Relaxed structures: BaS

The crystal structure of BaS was changed from rocksalt to zinc blende, wurtzite, Pm-3m or NiAs type. The composition was held, and the atoms and the lattice relaxed within each structure's symmetry.

BaS (F-43m), relaxed in PBE (GPAW):
{"group": "F-43m", "cell": {"a": 7.055}, "sites": [["Ba", "4a", 0, 0, 0], ["S", "4d", 0.25, 0.25, 0.75]]}

BaS (P63/mmc), started as wurtzite, relaxed in PBE (GPAW):
{"group": "P6_3/mmc", "cell": {"a": 5.394, "c": 6.401}, "sites": [["Ba", "2d", "1/3", "2/3", 0.75], ["S", "2c", "1/3", "2/3", 0.25]]}

BaS (Pm-3m), unstable to distortion according to a learned potential, relaxed in PBE (GPAW):
{"group": "Pm-3m", "cell": {"a": 3.856}, "sites": [["Ba", "1a", 0, 0, 0], ["S", "1b", 0.5, 0.5, 0.5]]}

BaS (P63/mmc), started as NiAs type, relaxed in PBE (GPAW):
{"group": "P6_3/mmc", "cell": {"a": 4.456, "c": 7.832}, "sites": [["Ba", "2a", 0, 0, 0], ["S", "2c", "1/3", "2/3", 0.25]]}
